Ag5In2 (P-1)

This crystal was modelled from Ag5Al2 (P-1) by replacing Al by In.

PBEsol: plane-wave DFT (VASP), gave the structure
HSE06: hybrid DFT (VASP), at the PBEsol geometry
PET-OMat-S: machine-learned potential, relaxed for itself
r2SCAN: meta-GGA DFT (VASP), relaxed for itself

Computing times, on virtual CPUs of a shared Intel Xeon server
Method | k-points | One run
PBEsol (VASP) | 8×8×7 | 3.9 min on 2 CPUs
r2SCAN (VASP) | 8×8×7 | 2.4 min on 12 CPUs
HSE06 (VASP) | 6×6×6 | 28 min on 16 CPUs
PET-OMat-S | n/a | under 1 s on 1 CPU
One run is the wall time to compute the 7-atom cell from scratch, at fixed geometry with those k-points, plus any analysis of its bands, orbitals and charges, which differs between methods. HSE06 (VASP) takes its exact exchange from every second k-point along each axis.

HSE06 tends to make a metal's bands too wide and its moments too large, so a GGA is often nearer to measurement. The density of states is a broadened average over interpolated bands, and can be 20% or more from the value at the Fermi level itself.

Property | Method and value
Formation energy (eV/atom) | PBEsol gives −0.046, PET-OMat-S gives −0.039, r2SCAN gives −0.032
Volume per atom (Å³) | PBEsol gives 18.04, PET-OMat-S gives 19.40, r2SCAN gives 18.70
Bulk modulus (GPa) | PET-OMat-S gives 67
Density of states at E_F (states/eV per atom) | PBEsol gives 0.28, HSE06 gives 0.22, r2SCAN gives 0.27

It has no band gap in PBEsol. It has none in HSE06 either.

At 0 K, PET-OMat-S finds no imaginary vibration in a supercell of 56 atoms.

The crystal is triclinic, P-1 (No. 2), with a = 5.038 Å, b = 5.086 Å, c = 5.168 Å, α = 99.6°, β = 99.3°, γ = 99.6°. Its sites are In 2i (0.581, 0.160, 0.289); Ag 1a (0, 0, 0), 2i (0.142, 0.280, 0.573), 2i (0.279, 0.569, 0.140).